Relaxed structures: LaYGaAl

In LaYGaAl, every Al atom was replaced by Si, Ge or Sn. Each began in the structure of LaYGaAl, and the atoms and the lattice relaxed within its symmetry.

LaYGaAl (Amm2), relaxed in PBEsol (our DFT code):
{"group": "Amm2", "cell": {"a": 4.156, "b": 4.425, "c": 11.223}, "sites": [["Al", "2a", 0, 0, 0.2867], ["Ga", "2b", 0.5, 0, 0.425], ["La", "2a", 0, 0, 0.0007], ["Y", "2b", 0.5, 0, 0.7191]]}

LaYGaAl (Amm2), relaxed in LDA (VASP):
{"group": "Amm2", "cell": {"a": 4.115, "b": 4.376, "c": 11.105}, "sites": [["Al", "2a", 0, 0, 0.287], ["Ga", "2b", 0.5, 0, 0.4248], ["La", "2a", 0, 0, 0.0014], ["Y", "2b", 0.5, 0, 0.7182]]}

LaYGaAl (Amm2), relaxed in SCAN (VASP):
{"group": "Amm2", "cell": {"a": 4.171, "b": 4.501, "c": 11.352}, "sites": [["Al", "2a", 0, 0, 0.2861], ["Ga", "2b", 0.5, 0, 0.4249], ["La", "2a", 0, 0, 0.9987], ["Y", "2b", 0.5, 0, 0.7217]]}

LaYGaAl (Amm2), relaxed in HSE06 (our DFT code):
{"group": "Amm2", "cell": {"a": 4.217, "b": 4.512, "c": 11.386}, "sites": [["Al", "2a", 0, 0, 0.2868], ["Ga", "2b", 0.5, 0, 0.4239], ["La", "2a", 0, 0, 0.9983], ["Y", "2b", 0.5, 0, 0.7224]]}

LaYGaSi (Amm2), relaxed in PBEsol (our DFT code):
{"group": "Amm2", "cell": {"a": 3.989, "b": 4.361, "c": 11.05}, "sites": [["Ga", "2b", 0.5, 0, 0.4251], ["La", "2a", 0, 0, 0.0026], ["Si", "2a", 0, 0, 0.2834], ["Y", "2b", 0.5, 0, 0.7203]]}

LaYGaSi (Amm2), relaxed in LDA (VASP):
{"group": "Amm2", "cell": {"a": 3.95, "b": 4.319, "c": 10.971}, "sites": [["Ga", "2b", 0.5, 0, 0.4248], ["La", "2a", 0, 0, 0.0031], ["Si", "2a", 0, 0, 0.2836], ["Y", "2b", 0.5, 0, 0.7199]]}

LaYGaSi (Amm2), relaxed in SCAN (VASP):
{"group": "Amm2", "cell": {"a": 4.024, "b": 4.414, "c": 11.138}, "sites": [["Ga", "2b", 0.5, 0, 0.4249], ["La", "2a", 0, 0, 0.0017], ["Si", "2a", 0, 0, 0.2832], ["Y", "2b", 0.5, 0, 0.7216]]}

LaYGaSi (Amm2), relaxed in HSE06 (our DFT code):
{"group": "Amm2", "cell": {"a": 4.045, "b": 4.43, "c": 11.138}, "sites": [["Ga", "2b", 0.5, 0, 0.425], ["La", "2a", 0, 0, 0.0012], ["Si", "2a", 0, 0, 0.2831], ["Y", "2b", 0.5, 0, 0.7221]]}

LaYGaGe (Amm2), relaxed in PBEsol (our DFT code):
{"group": "Amm2", "cell": {"a": 4.034, "b": 4.382, "c": 11.095}, "sites": [["Ga", "2b", 0.5, 0, 0.4288], ["Ge", "2a", 0, 0, 0.2803], ["La", "2a", 0, 0, 0.0013], ["Y", "2b", 0.5, 0, 0.721]]}

LaYGaGe (Amm2), relaxed in LDA (VASP):
{"group": "Amm2", "cell": {"a": 3.995, "b": 4.339, "c": 11.016}, "sites": [["Ga", "2b", 0.5, 0, 0.4287], ["Ge", "2a", 0, 0, 0.2803], ["La", "2a", 0, 0, 0.0018], ["Y", "2b", 0.5, 0, 0.7207]]}

LaYGaGe (Amm2), relaxed in SCAN (VASP):
{"group": "Amm2", "cell": {"a": 4.07, "b": 4.43, "c": 11.177}, "sites": [["Ga", "2b", 0.5, 0, 0.4289], ["Ge", "2a", 0, 0, 0.28], ["La", "2a", 0, 0, 0.0005], ["Y", "2b", 0.5, 0, 0.722]]}

LaYGaGe (Amm2), relaxed in HSE06 (our DFT code):
{"group": "Amm2", "cell": {"a": 4.091, "b": 4.449, "c": 11.198}, "sites": [["Ga", "2b", 0.5, 0, 0.4285], ["Ge", "2a", 0, 0, 0.28], ["La", "2a", 0, 0, 0.0002], ["Y", "2b", 0.5, 0, 0.7227]]}

LaYGaSn (Amm2), relaxed in PBEsol (our DFT code):
{"group": "Amm2", "cell": {"a": 4.184, "b": 4.534, "c": 11.403}, "sites": [["Ga", "2b", 0.5, 0, 0.438], ["La", "2a", 0, 0, 0.9966], ["Sn", "2a", 0, 0, 0.279], ["Y", "2b", 0.5, 0, 0.7177]]}

LaYGaSn (Amm2), relaxed in LDA (VASP):
{"group": "Amm2", "cell": {"a": 4.144, "b": 4.494, "c": 11.32}, "sites": [["Ga", "2b", 0.5, 0, 0.4382], ["La", "2a", 0, 0, 0.9969], ["Sn", "2a", 0, 0, 0.2791], ["Y", "2b", 0.5, 0, 0.7172]]}

LaYGaSn (Amm2), relaxed in SCAN (VASP):
{"group": "Amm2", "cell": {"a": 4.22, "b": 4.587, "c": 11.488}, "sites": [["Ga", "2b", 0.5, 0, 0.4387], ["La", "2a", 0, 0, 0.996], ["Sn", "2a", 0, 0, 0.279], ["Y", "2b", 0.5, 0, 0.7177]]}

LaYGaSn (Amm2), relaxed in TM (VASP):
{"group": "Amm2", "cell": {"a": 4.189, "b": 4.539, "c": 11.445}, "sites": [["Ga", "2b", 0.5, 0, 0.437], ["La", "2a", 0, 0, 0.9972], ["Sn", "2a", 0, 0, 0.2796], ["Y", "2b", 0.5, 0, 0.7176]]}

LaYGaSn (Amm2), relaxed in HSE06 (our DFT code):
{"group": "Amm2", "cell": {"a": 4.241, "b": 4.601, "c": 11.5}, "sites": [["Ga", "2b", 0.5, 0, 0.4373], ["La", "2a", 0, 0, 0.9959], ["Sn", "2a", 0, 0, 0.2788], ["Y", "2b", 0.5, 0, 0.7193]]}

LaYGaSn (Amm2), held on the lattice of LaYGaAl, relaxed in r2SCAN (our DFT code):
{"group": "Amm2", "cell": {"a": 4.199, "b": 4.517, "c": 11.372}, "sites": [["Ga", "2b", 0.5, 0, 0.4374], ["La", "2a", 0, 0, 0.9968], ["Sn", "2a", 0, 0, 0.2789], ["Y", "2b", 0.5, 0, 0.7183]]}

LaYGaSn (Amm2), held on the lattice of LaYGaAl, relaxed in PBEsol (our DFT code):
{"group": "Amm2", "cell": {"a": 4.156, "b": 4.425, "c": 11.223}, "sites": [["Ga", "2b", 0.5, 0, 0.4377], ["La", "2a", 0, 0, 0.9981], ["Sn", "2a", 0, 0, 0.2795], ["Y", "2b", 0.5, 0, 0.7162]]}

LaYGaSn (Amm2), held on the lattice of LaYGaAl, relaxed in LDA (VASP):
{"group": "Amm2", "cell": {"a": 4.115, "b": 4.375, "c": 11.106}, "sites": [["Ga", "2b", 0.5, 0, 0.4379], ["La", "2a", 0, 0, 0.9985], ["Sn", "2a", 0, 0, 0.2796], ["Y", "2b", 0.5, 0, 0.7154]]}

LaYGaSn (Amm2), held on the lattice of LaYGaAl, relaxed in SCAN (VASP):
{"group": "Amm2", "cell": {"a": 4.169, "b": 4.503, "c": 11.354}, "sites": [["Ga", "2b", 0.5, 0, 0.4383], ["La", "2a", 0, 0, 0.9975], ["Sn", "2a", 0, 0, 0.2794], ["Y", "2b", 0.5, 0, 0.7162]]}

LaYGaSn (Amm2), held on the lattice of LaYGaAl, relaxed in HSE06 (our DFT code):
{"group": "Amm2", "cell": {"a": 4.216, "b": 4.514, "c": 11.387}, "sites": [["Ga", "2b", 0.5, 0, 0.4369], ["La", "2a", 0, 0, 0.997], ["Sn", "2a", 0, 0, 0.2791], ["Y", "2b", 0.5, 0, 0.7184]]}
